Relaxed structures: K2HOBr

Films of K2HOBr with (010) faces were cut to different thicknesses. Each has the bulk's composition, and bare surfaces. The in-plane lattice was held at the bulk's, and all atoms relaxed.

K2HOBr (P21/m), relaxed in r2SCAN+D3(BJ)-ATM:
{"group": "P2_1/m", "cell": {"a": 6.638, "b": 4.225, "c": 8.406, "beta": 108.14}, "sites": [["Br", "2e", 0.3216, 0.25, 0.6994], ["H", "2e", 0.3409, 0.25, 0.2122], ["K", "2e", 0.2049, 0.75, 0.3818], ["K", "2e", 0.2114, 0.75, 0.966], ["O", "2e", 0.1881, 0.25, 0.1719]]}

The (010) surface of K2HOBr (P21/m), 4.2 Å film, relaxed in HSE06:
10
Lattice="8.5466 -0.0011 0 -2.1146 6.4824 0 0 0 15.0951" pbc="T T F"
H 1.821 1.047 5.936
Br 5.197 2.309 6.215
K 3.275 5.142 6.576
O 1.477 0.699 6.758
K -1.489 4.878 7.203
K 7.921 1.603 7.892
O 4.955 5.782 8.337
K 3.157 1.339 8.519
Br 1.235 4.172 8.88
H 4.611 5.434 9.159

The (010) surface of K2HOBr (P21/m), 4.2 Å film, relaxed in PBEsol:
10
Lattice="8.4483 -0.0003 0 -2.0896 6.3211 0 0 0 15.0951" pbc="T T F"
H 1.946 1.013 6.005
Br 5.103 2.257 6.209
K 3.172 5.04 6.52
O 1.535 0.643 6.802
K -1.501 4.74 7.285
K 7.859 1.58 7.81
O 4.824 5.678 8.293
K 3.187 1.281 8.575
Br 1.256 4.064 8.886
H 4.412 5.308 9.09

The (010) surface of K2HOBr (P21/m), 4.2 Å film, relaxed in r2SCAN:
10
Lattice="8.466 0.007 0 -2.0885 6.3732 0 0 0 15.0951" pbc="T T F"
H 1.957 1.069 6.035
Br 5.116 2.275 6.192
K 3.159 5.111 6.484
O 1.553 0.656 6.801
K -1.501 4.784 7.241
K 7.878 1.597 7.854
O 4.825 5.724 8.294
K 3.219 1.269 8.611
Br 1.262 4.105 8.903
H 4.42 5.311 9.06

The (010) surface of K2HOBr (P21/m), 4.2 Å film, relaxed in r2SCAN+D3(BJ)-ATM:
10
Lattice="8.4061 0.0083 0 -2.0727 6.3064 0 0 0 15.0951" pbc="T T F"
H 1.78 1.233 6.012
Br 5.104 2.131 6.209
K 3.248 5.005 6.515
O 1.376 0.825 6.781
K -1.401 4.746 6.996
K 7.734 1.569 8.099
O 4.957 5.489 8.314
K 3.085 1.31 8.58
Br 1.229 4.183 8.886
H 4.553 5.082 9.083

The (010) surface of K2HOBr (P21/m), 6.3 Å film, relaxed in HSE06:
15
Lattice="8.5466 -0.0011 0 -2.1146 6.4824 0 0 0 17.1903" pbc="T T F"
H 1.155 1.505 5.939
Br 5.226 2.393 6.337
K 3.672 5.576 6.537
O 0.948 0.964 6.7
K -1.257 4.971 6.681
K 7.813 1.446 8.595
K 2.736 1.592 8.595
H 5.162 4.375 8.595
Br 1.347 4.679 8.595
O 5.305 5.327 8.595
O 0.948 0.964 10.49
K -1.257 4.971 10.51
K 3.672 5.576 10.653
Br 5.226 2.393 10.853
H 1.155 1.505 11.251

The (010) surface of K2HOBr (P21/m), 6.3 Å film, relaxed in PBEsol:
15
Lattice="8.4483 -0.0003 0 -2.0896 6.3211 0 0 0 17.1903" pbc="T T F"
H 1.133 1.498 5.941
Br 5.127 2.338 6.394
K 3.676 5.43 6.558
O 0.885 0.964 6.71
K -1.21 4.823 6.697
K 7.687 1.419 8.595
K 2.676 1.559 8.595
H 5.136 4.201 8.595
Br 1.36 4.594 8.595
O 5.295 5.166 8.595
O 0.885 0.964 10.48
K -1.21 4.823 10.493
K 3.676 5.43 10.632
Br 5.127 2.338 10.796
H 1.133 1.498 11.25

The (010) surface of K2HOBr (P21/m), 6.3 Å film, relaxed in r2SCAN:
15
Lattice="8.466 0.007 0 -2.0885 6.3732 0 0 0 17.1903" pbc="T T F"
H 1.116 1.491 5.929
Br 5.116 2.359 6.355
K 3.746 5.502 6.513
O 0.841 0.964 6.684
K -1.186 4.846 6.68
K 7.671 1.44 8.595
K 2.657 1.572 8.595
H 5.152 4.273 8.595
Br 1.409 4.655 8.595
O 5.348 5.219 8.595
O 0.841 0.964 10.507
K -1.186 4.846 10.51
K 3.746 5.502 10.678
Br 5.116 2.359 10.835
H 1.116 1.491 11.261

The (010) surface of K2HOBr (P21/m), 6.3 Å film, relaxed in r2SCAN+D3(BJ)-ATM:
15
Lattice="8.4061 0.0083 0 -2.0727 6.3064 0 0 0 17.1903" pbc="T T F"
H 1.08 1.48 5.917
Br 5.052 2.331 6.349
K 3.774 5.459 6.5
O 0.785 0.963 6.67
K -1.142 4.774 6.675
K 7.584 1.435 8.595
K 2.613 1.56 8.595
H 5.13 4.206 8.595
Br 1.437 4.633 8.595
O 5.356 5.145 8.595
O 0.785 0.963 10.52
K -1.142 4.774 10.515
K 3.774 5.459 10.69
Br 5.052 2.331 10.841
H 1.08 1.48 11.273

The (010) surface of K2HOBr (P21/m), 8.4 Å film, relaxed in HSE06:
20
Lattice="8.5466 -0.0011 0 -2.1146 6.4824 0 0 0 19.2854" pbc="T T F"
H 0.276 1.071 5.781
Br 5.113 2.276 6.281
O 0.245 0.547 6.582
K 4.105 5.587 6.556
K -1.229 4.598 6.778
K 2.471 1.469 8.081
Br 1.495 4.698 8.387
K 7.472 1.186 8.73
H 5.203 4.137 8.83
O 5.505 5.048 8.843
O 0.927 1.433 10.442
H 1.229 2.345 10.456
K -1.04 5.296 10.555
Br 4.937 1.784 10.898
K 3.961 5.012 11.204
K 7.661 1.883 12.507
K 2.327 0.894 12.729
O 6.187 5.934 12.703
Br 1.319 4.206 13.004
H 6.157 5.411 13.504

The (010) surface of K2HOBr (P21/m), 8.4 Å film, relaxed in PBEsol:
20
Lattice="8.4483 -0.0003 0 -2.0896 6.3211 0 0 0 19.2854" pbc="T T F"
H 0.29 1.076 5.812
Br 5.06 2.213 6.349
O 0.247 0.548 6.625
K 4.085 5.433 6.583
K -1.169 4.469 6.822
K 2.455 1.441 8.141
Br 1.519 4.591 8.453
K 7.372 1.165 8.742
H 5.163 3.969 8.818
O 5.471 4.894 8.836
O 0.887 1.427 10.45
H 1.196 2.352 10.468
K -1.013 5.156 10.544
Br 4.839 1.729 10.832
K 3.903 4.88 11.145
K 7.528 1.852 12.463
K 2.274 0.888 12.702
O 6.112 5.773 12.661
Br 1.298 4.108 12.936
H 6.068 5.244 13.474

The (010) surface of K2HOBr (P21/m), 8.4 Å film, relaxed in r2SCAN:
20
Lattice="8.466 0.007 0 -2.0885 6.3732 0 0 0 19.2854" pbc="T T F"
H 0.346 1.086 5.807
Br 5.07 2.237 6.29
K 4.135 5.501 6.526
O 0.269 0.56 6.607
K -1.144 4.499 6.793
K 2.474 1.454 8.154
Br 1.563 4.644 8.443
K 7.373 1.183 8.73
H 5.18 4.041 8.799
O 5.51 4.946 8.817
O 0.868 1.434 10.469
H 1.198 2.339 10.487
K -0.996 5.197 10.555
Br 4.815 1.737 10.842
K 3.904 4.926 11.131
K 7.522 1.881 12.492
O 6.108 5.82 12.679
K 2.243 0.879 12.759
Br 1.308 4.143 12.995
H 6.031 5.294 13.479

The (010) surface of K2HOBr (P21/m), 8.4 Å film, relaxed in r2SCAN+D3(BJ)-ATM:
20
Lattice="8.4061 0.0083 0 -2.0727 6.3064 0 0 0 19.2854" pbc="T T F"
H 0.363 1.095 5.808
Br 5.018 2.211 6.283
K 4.114 5.444 6.521
O 0.274 0.573 6.61
K -1.114 4.443 6.792
K 2.457 1.44 8.172
Br 1.571 4.601 8.463
K 7.31 1.185 8.73
H 5.145 3.983 8.79
O 5.489 4.883 8.809
O 0.845 1.431 10.476
H 1.188 2.331 10.496
K -0.977 5.13 10.556
Br 4.762 1.714 10.822
K 3.876 4.875 11.113
K 7.447 1.872 12.493
O 6.06 5.742 12.676
K 2.22 0.871 12.764
Br 1.315 4.103 13.002
H 5.97 5.22 13.477
